Relaxed structures: Cs2GeI4

One point defect at a time was put into Cs2GeI4: Ge vacancy; Ge-on-I antisite (next to 2 Ge); Cs vacancy. The perfect cell has 35 atoms. Its lattice was held, and the atoms relaxed.

A neutral Ge vacancy in Cs2GeI4 (I4/mmm), 35-atom cell, spin-polarized, relaxed in r2SCAN:
{"group": "I4/m", "cell": {"a": 13.172, "c": 19.238}, "sites": [["Cs", "4e", 0, 0, 0.3621], ["Cs", "16i", 0.0975, 0.2897, 0.1424], ["Ge", "8h", 0.1134, 0.3051, 0.5], ["I", "4c", 0, 0.5, 0], ["I", "4e", 0, 0, 0.1688], ["I", "8h", 0.0997, 0.7953, 0], ["I", "8h", 0.1087, 0.8007, 0.5], ["I", "16i", 0.1008, 0.3031, 0.3447]]}

A neutral Ge vacancy in Cs2GeI4 (I4/mmm), 35-atom cell, spin-polarized, relaxed in PBEsol (doubtful):
{"group": "I4/m", "cell": {"a": 12.957, "c": 18.865}, "sites": [["Cs", "4e", 0, 0, 0.3606], ["Cs", "16i", 0.0966, 0.2889, 0.1415], ["Ge", "8h", 0.1105, 0.303, 0.5], ["I", "4c", 0, 0.5, 0], ["I", "4e", 0, 0, 0.1655], ["I", "8h", 0.1001, 0.7963, 0], ["I", "8h", 0.105, 0.7989, 0.5], ["I", "16i", 0.101, 0.302, 0.3441]]}

A neutral Ge-on-I antisite (next to 2 Ge) in Cs2GeI4 (I4/mmm), 35-atom cell, spin-polarized, relaxed in r2SCAN:
{"group": "C2/m", "cell": {"a": 18.629, "b": 19.238, "c": 13.172, "beta": 135.0}, "sites": [["Cs", "4g", 0, 0.1362, 0], ["Cs", "8j", 0.1114, 0.3578, 0.3911], ["Cs", "8j", 0.1969, 0.1401, 0.7944], ["Ge", "2b", 0, 0.5, 0], ["Ge", "2d", 0, 0.5, 0.5], ["Ge", "4i", 0.0914, 0, 0.3868], ["Ge", "4i", 0.1737, 0.5, 0.7616], ["I", "2c", 0, 0, 0.5], ["I", "4g", 0, 0.3394, 0], ["I", "4i", 0.0949, 0.5, 0.8924], ["I", "4i", 0.1004, 0, 0.9002], ["I", "4i", 0.2028, 0.5, 0.2936], ["I", "4i", 0.2039, 0, 0.3064], ["I", "8j", 0.0935, 0.1588, 0.3913], ["I", "8j", 0.1541, 0.345, 0.7315]]}

A neutral Ge-on-I antisite (next to 2 Ge) in Cs2GeI4 (I4/mmm), 35-atom cell, spin-polarized, relaxed in PBEsol:
{"group": "C2/m", "cell": {"a": 18.324, "b": 18.865, "c": 12.957, "beta": 135.0}, "sites": [["Cs", "4g", 0, 0.1356, 0], ["Cs", "8j", 0.1111, 0.3586, 0.3908], ["Cs", "8j", 0.1955, 0.1399, 0.7917], ["Ge", "2b", 0, 0.5, 0], ["Ge", "2d", 0, 0.5, 0.5], ["Ge", "4i", 0.0923, 0, 0.3879], ["Ge", "4i", 0.1762, 0.5, 0.7652], ["I", "2c", 0, 0, 0.5], ["I", "4g", 0, 0.3395, 0], ["I", "4i", 0.0957, 0.5, 0.8936], ["I", "4i", 0.1036, 0, 0.9043], ["I", "4i", 0.2033, 0, 0.3053], ["I", "4i", 0.2042, 0.5, 0.2958], ["I", "8j", 0.093, 0.159, 0.3905], ["I", "8j", 0.1507, 0.3448, 0.7262]]}

A neutral Cs vacancy in Cs2GeI4 (I4/mmm), 35-atom cell, relaxed in r2SCAN:
{"group": "I4", "cell": {"a": 13.172, "c": 19.238}, "sites": [["Cs", "2a", 0, 0, 0.8386], ["Cs", "8c", 0.1019, 0.2949, 0.0587], ["Cs", "8c", 0.1044, 0.3031, 0.3428], ["Ge", "2a", 0, 0, 0.208], ["Ge", "8c", 0.0968, 0.2986, 0.6936], ["I", "2a", 0, 0, 0.0427], ["I", "2a", 0, 0, 0.3545], ["I", "4b", 0, 0.5, 0.2041], ["I", "8c", 0.0972, 0.8009, 0.2028], ["I", "8c", 0.0987, 0.2964, 0.8584], ["I", "8c", 0.0993, 0.7986, 0.6962], ["I", "8c", 0.1031, 0.3144, 0.5446]]}

A neutral Cs vacancy in Cs2GeI4 (I4/mmm), 35-atom cell, relaxed in PBEsol:
{"group": "I4", "cell": {"a": 12.957, "c": 18.865}, "sites": [["Cs", "2a", 0, 0, 0.8376], ["Cs", "8c", 0.1026, 0.2969, 0.0588], ["Cs", "8c", 0.1044, 0.3009, 0.3426], ["Ge", "2a", 0, 0, 0.206], ["Ge", "8c", 0.0985, 0.299, 0.6962], ["I", "2a", 0, 0, 0.0433], ["I", "2a", 0, 0, 0.3557], ["I", "4b", 0, 0.5, 0.2053], ["I", "8c", 0.0974, 0.7999, 0.2025], ["I", "8c", 0.0988, 0.2954, 0.8572], ["I", "8c", 0.1002, 0.7988, 0.696], ["I", "8c", 0.1042, 0.3174, 0.5435]]}
